Relaxed structures: BiFeO3

Biaxial strain was applied to BiFeO3 in the (0001) plane. Positive strain is tensile. The atoms and the rest of the lattice relaxed, so that the only stress is the imposed one.

BiFeO3 (R3c), +1.5% biaxial strain in the (0001) plane, spin-polarized, not the ground state, relaxed in PBEsol (VASP):
{"group": "R3c", "cell": {"a": 5.542, "c": 13.18}, "sites": [["Bi", "6a", 0, 0, 0.0108], ["Fe", "6a", 0, 0, 0.2837], ["O", "18b", 0.0128, 0.4411, 0.0429]]}

BiFeO3 (R3c), +1.5% biaxial strain in the (0001) plane, other dimensions held, spin-polarized, not the ground state, relaxed in PBEsol (VASP):
{"group": "R3c", "cell": {"a": 5.542, "c": 13.379}, "sites": [["Bi", "6a", 0, 0, 0.0082], ["Fe", "6a", 0, 0, 0.284], ["O", "18b", 0.0131, 0.4424, 0.0436]]}
